Relaxed structures: WMo3S8

In WMo3S8, one Mo atom in 6 (site 3 of 3) was replaced by Cr or Re. All runs used one cell of 24 atoms, in which the atoms and the lattice relaxed.

Cr substituting for Mo (site 3 of 3) in WMo3S8 (Pmm2), 1 in 6, relaxed in PBE+D3(BJ) (VASP) (doubtful):
{"group": "Amm2", "cell": {"a": 12.066, "b": 6.273, "c": 10.863}, "sites": [["Cr", "2b", 0.5, 0, 0.5838], ["Mo", "2a", 0, 0, 0.4167], ["Mo", "2a", 0, 0, 0.9167], ["Mo", "2b", 0.5, 0, 0.0832], ["Mo", "4d", 0, 0.25, 0.6666], ["S", "4c", 0.1299, 0, 0.5833], ["S", "4c", 0.1301, 0, 0.0834], ["S", "4c", 0.3692, 0, 0.9168], ["S", "4c", 0.3734, 0, 0.4221], ["S", "8f", 0.1301, 0.2499, 0.3333], ["S", "8f", 0.3734, 0.2417, 0.6639], ["W", "4e", 0.5, 0.2492, 0.8331]]}

Re substituting for Mo (site 3 of 3) in WMo3S8 (Pmm2), 1 in 6, relaxed in PBE+D3(BJ) (VASP):
{"group": "Amm2", "cell": {"a": 12.046, "b": 6.285, "c": 10.887}, "sites": [["Mo", "2a", 0, 0, 0.0836], ["Mo", "2a", 0, 0, 0.5835], ["Mo", "2b", 0.5, 0, 0.9169], ["Mo", "4d", 0, 0.2499, 0.3336], ["Re", "2b", 0.5, 0, 0.4205], ["S", "4c", 0.1302, 0, 0.4169], ["S", "4c", 0.1303, 0, 0.9169], ["S", "4c", 0.3678, 0, 0.5836], ["S", "4c", 0.3685, 0, 0.0826], ["S", "8f", 0.1303, 0.25, 0.167], ["S", "8f", 0.3701, 0.2471, 0.333], ["W", "4e", 0.5, 0.2499, 0.6642]]}
